Relaxed structures: MgSiO3

The outermost plane of O on both faces of a (100) film of MgSiO3 was replaced by S or Se. The film has 20 atoms in its cell. They relaxed, at the in-plane lattice that an earlier step gave it.

A (100) film of MgSiO3, about 12 Å thick (on the ordered crystal's own axes), relaxed in PBEsol (Quantum ESPRESSO):
20
Lattice="2.9023 0 0 0 5.6073 0 0 0 24.8245" pbc="T T F"
O 1.451 1.613 6.443
Si 0 1.442 7.267
O 0 5.549 7.899
O 0 2.743 8.307
Mg 1.451 4.25 8.276
O 1.451 4.033 10.343
Mg 0 2.517 10.386
O 1.451 1.177 10.558
Si 1.451 5.365 11.29
O 0 5.271 12.18
O 0 2.585 12.645
Si 1.451 2.492 13.535
O 1.451 1.072 14.266
Mg 0 5.339 14.438
O 1.451 3.823 14.481
Mg 1.451 3.606 16.549
O 0 5.114 16.518
O 0 2.307 16.926
Si 0 0.806 17.557
O 1.451 0.636 18.381

A (100) film of MgSiO3, about 12 Å thick (on the ordered crystal's own axes), with S for the outermost O, relaxed in PBEsol (Quantum ESPRESSO):
20
Lattice="2.9023 0 0 0 5.6073 0 0 0 24.9278" pbc="T T F"
S 1.451 1.785 5.842
Si 0 1.465 7.294
O 0 5.583 7.959
Mg 1.451 4.25 8.296
O 0 2.728 8.38
O 1.451 4.044 10.377
Mg 0 2.525 10.451
O 1.451 1.188 10.622
Si 1.451 5.368 11.335
O 0 5.264 12.225
O 0 2.592 12.703
Si 1.451 2.489 13.593
O 1.451 1.061 14.306
Mg 0 5.331 14.477
O 1.451 3.812 14.551
O 0 5.128 16.548
Mg 1.451 3.606 16.632
O 0 2.273 16.969
Si 0 0.784 17.633
S 1.451 0.464 19.086

A (100) film of MgSiO3, about 12 Å thick (on the ordered crystal's own axes), with Se for the outermost O, relaxed in PBEsol (Quantum ESPRESSO):
20
Lattice="2.9023 0 0 0 5.6073 0 0 0 24.9278" pbc="T T F"
Se 1.451 1.847 5.693
Si 0 1.466 7.296
O 0 5.579 7.951
Mg 1.451 4.242 8.284
O 0 2.723 8.389
O 1.451 4.046 10.373
Mg 0 2.528 10.457
O 1.451 1.19 10.624
Si 1.451 5.368 11.333
O 0 5.263 12.224
O 0 2.593 12.704
Si 1.451 2.488 13.595
O 1.451 1.059 14.304
Mg 0 5.328 14.471
O 1.451 3.81 14.555
O 0 5.133 16.538
Mg 1.451 3.614 16.644
O 0 2.277 16.977
Si 0 0.783 17.632
Se 1.451 0.402 19.234
